Relaxed structures: ZrPt2S2Se4

In ZrPt2S2Se4, every Zr atom was replaced by Ti, Sn or Hf. Each began in the structure of ZrPt2S2Se4, and the atoms and the lattice relaxed within its symmetry.

ZrPt2S2Se4 (Cm), relaxed in rev-vdW-DF2 (VASP):
{"group": "Cm", "cell": {"a": 18.353, "b": 3.697, "c": 5.749, "beta": 91.09}, "sites": [["Pt", "2a", 0.0003, 0, 0.011], ["Pt", "2a", 0.1749, 0.5, 0.0082], ["S", "2a", 0.215, 0, 0.2642], ["S", "2a", 0.3883, 0.5, 0.2356], ["Se", "2a", 0.0596, 0.5, 0.2482], ["Se", "2a", 0.1138, 0, 0.7822], ["Se", "2a", 0.2767, 0.5, 0.6958], ["Se", "2a", 0.4507, 0, 0.7519], ["Zr", "2a", 0.3206, 0, 0.0029]]}

ZrPt2S2Se4 (Cm), relaxed in LDA (SIESTA):
{"group": "Cm", "cell": {"a": 18.12, "b": 3.658, "c": 5.537, "beta": 91.37}, "sites": [["Pt", "2a", 0.1761, 0.5, 0.0101], ["Pt", "2a", 0.4997, 0.5, 0.0136], ["S", "2a", 0.2154, 0, 0.2729], ["S", "2a", 0.3881, 0.5, 0.2419], ["Se", "2a", 0.06, 0.5, 0.2622], ["Se", "2a", 0.1136, 0, 0.772], ["Se", "2a", 0.2775, 0.5, 0.6833], ["Se", "2a", 0.4496, 0, 0.7423], ["Zr", "2a", 0.32, 0, 0.0018]]}

TiPt2S2Se4 (Cm), relaxed in HSE06+D3 (VASP):
{"group": "Cm", "cell": {"a": 18.129, "b": 3.586, "c": 5.769, "beta": 90.2}, "sites": [["Pt", "2a", 0.0009, 0, 0.0109], ["Pt", "2a", 0.3248, 0, 0.0106], ["S", "2a", 0.1162, 0, 0.2117], ["S", "2a", 0.2789, 0.5, 0.2522], ["Se", "2a", 0.0537, 0.5, 0.7667], ["Se", "2a", 0.2196, 0, 0.7159], ["Se", "2a", 0.3848, 0.5, 0.7876], ["Se", "2a", 0.4413, 0, 0.2459], ["Ti", "2a", 0.1798, 0.5, 0.9984]]}

TiPt2S2Se4 (Cm), relaxed in rev-vdW-DF2 (VASP):
{"group": "Cm", "cell": {"a": 18.257, "b": 3.62, "c": 5.613, "beta": 90.01}, "sites": [["Pt", "2a", 0.1774, 0.5, 0.9892], ["Pt", "2a", 0.4989, 0.5, 0.9884], ["S", "2a", 0.2212, 0, 0.7324], ["S", "2a", 0.3831, 0.5, 0.7818], ["Se", "2a", 0.0592, 0.5, 0.7414], ["Se", "2a", 0.1153, 0, 0.2217], ["Se", "2a", 0.2822, 0.5, 0.2995], ["Se", "2a", 0.445, 0, 0.2443], ["Ti", "2a", 0.3176, 0, 0.0013]]}

TiPt2S2Se4 (Cm), relaxed in LDA (SIESTA):
{"group": "Cm", "cell": {"a": 18.049, "b": 3.578, "c": 5.403, "beta": 90.0}, "sites": [["Pt", "2a", 0.0017, 0, 0.014], ["Pt", "2a", 0.3214, 0, 0.0139], ["S", "2a", 0.1175, 0, 0.2241], ["S", "2a", 0.2784, 0.5, 0.2767], ["Se", "2a", 0.0557, 0.5, 0.745], ["Se", "2a", 0.2168, 0, 0.6873], ["Se", "2a", 0.3847, 0.5, 0.7688], ["Se", "2a", 0.4409, 0, 0.2731], ["Ti", "2a", 0.183, 0.5, 0.997]]}

SnPt2S2Se4 (Cm), relaxed in rev-vdW-DF2 (VASP):
{"group": "Cm", "cell": {"a": 19.375, "b": 3.744, "c": 5.404, "beta": 90.26}, "sites": [["Pt", "2a", 0.1669, 0.5, 0.0013], ["Pt", "2a", 0.4999, 0.5, 0.9866], ["S", "2a", 0.2142, 0, 0.7676], ["S", "2a", 0.395, 0.5, 0.7378], ["Se", "2a", 0.0569, 0.5, 0.7438], ["Se", "2a", 0.1098, 0, 0.2352], ["Se", "2a", 0.2718, 0.5, 0.2837], ["Se", "2a", 0.4529, 0, 0.2508], ["Sn", "2a", 0.3326, 0, 0.9931]]}

SnPt2S2Se4 (Cm), relaxed in LDA (SIESTA) (doubtful: it relaxed to a cell whose proportions differ from the given one's by over 8%):
{"group": "Cm", "cell": {"a": 19.302, "b": 3.724, "c": 5.102, "beta": 90.09}, "sites": [["Pt", "2a", 0.1672, 0.5, 0.0007], ["Pt", "2a", 0.4996, 0.5, 0.9846], ["S", "2a", 0.2134, 0, 0.7577], ["S", "2a", 0.3963, 0.5, 0.7249], ["Se", "2a", 0.0574, 0.5, 0.7288], ["Se", "2a", 0.1096, 0, 0.2506], ["Se", "2a", 0.272, 0.5, 0.2979], ["Se", "2a", 0.4521, 0, 0.2639], ["Sn", "2a", 0.3324, 0, 0.9908]]}

HfPt2S2Se4 (Cm), relaxed in rev-vdW-DF2 (VASP):
{"group": "Cm", "cell": {"a": 18.376, "b": 3.686, "c": 5.762, "beta": 90.93}, "sites": [["Hf", "2a", 0.3224, 0, 0.0032], ["Pt", "2a", 0.1742, 0.5, 0.0079], ["Pt", "2a", 0.4999, 0.5, 0.0107], ["S", "2a", 0.2164, 0, 0.2593], ["S", "2a", 0.3875, 0.5, 0.2344], ["Se", "2a", 0.0592, 0.5, 0.2476], ["Se", "2a", 0.1134, 0, 0.7823], ["Se", "2a", 0.2771, 0.5, 0.7016], ["Se", "2a", 0.4499, 0, 0.753]]}

HfPt2S2Se4 (Cm), relaxed in LDA (SIESTA):
{"group": "Cm", "cell": {"a": 18.117, "b": 3.643, "c": 5.548, "beta": 91.03}, "sites": [["Hf", "2a", 0.3205, 0, 0.0011], ["Pt", "2a", 0.176, 0.5, 0.0104], ["Pt", "2a", 0.4995, 0.5, 0.0136], ["S", "2a", 0.2165, 0, 0.2704], ["S", "2a", 0.3868, 0.5, 0.2377], ["Se", "2a", 0.0598, 0.5, 0.2621], ["Se", "2a", 0.1137, 0, 0.7726], ["Se", "2a", 0.2784, 0.5, 0.6872], ["Se", "2a", 0.4488, 0, 0.7449]]}

TiPt2S2Se4 (Cm), held on the lattice of ZrPt2S2Se4, relaxed in HSE06+D3 (VASP):
{"group": "Cm", "cell": {"a": 18.303, "b": 3.664, "c": 5.889, "beta": 90.9}, "sites": [["Pt", "2a", 0.174, 0.5, 0.0097], ["Pt", "2a", 0.4994, 0.5, 0.0106], ["S", "2a", 0.2218, 0, 0.2407], ["S", "2a", 0.3854, 0.5, 0.2051], ["Se", "2a", 0.0593, 0.5, 0.237], ["Se", "2a", 0.114, 0, 0.7946], ["Se", "2a", 0.2784, 0.5, 0.7271], ["Se", "2a", 0.4461, 0, 0.7752], ["Ti", "2a", 0.3217, 0, 0]]}

TiPt2S2Se4 (Cm), held on the lattice of ZrPt2S2Se4, relaxed in rev-vdW-DF2 (VASP):
{"group": "Cm", "cell": {"a": 18.354, "b": 3.7, "c": 5.741, "beta": 91.16}, "sites": [["Pt", "2a", 0.1767, 0.5, 0.0099], ["Pt", "2a", 0.4993, 0.5, 0.0118], ["S", "2a", 0.222, 0, 0.2575], ["S", "2a", 0.3843, 0.5, 0.2105], ["Se", "2a", 0.0601, 0.5, 0.2492], ["Se", "2a", 0.1145, 0, 0.7855], ["Se", "2a", 0.28, 0.5, 0.7103], ["Se", "2a", 0.4449, 0, 0.7656], ["Ti", "2a", 0.3183, 0, 0.9995]]}

TiPt2S2Se4 (Cm), held on the lattice of ZrPt2S2Se4, relaxed in LDA (SIESTA):
{"group": "Cm", "cell": {"a": 18.12, "b": 3.66, "c": 5.532, "beta": 91.42}, "sites": [["Pt", "2a", 0.178, 0.5, 0.0123], ["Pt", "2a", 0.4987, 0.5, 0.0143], ["S", "2a", 0.2224, 0, 0.2665], ["S", "2a", 0.3839, 0.5, 0.2168], ["Se", "2a", 0.0604, 0.5, 0.2631], ["Se", "2a", 0.1142, 0, 0.7757], ["Se", "2a", 0.2808, 0.5, 0.6975], ["Se", "2a", 0.444, 0, 0.7552], ["Ti", "2a", 0.3176, 0, 0.9985]]}
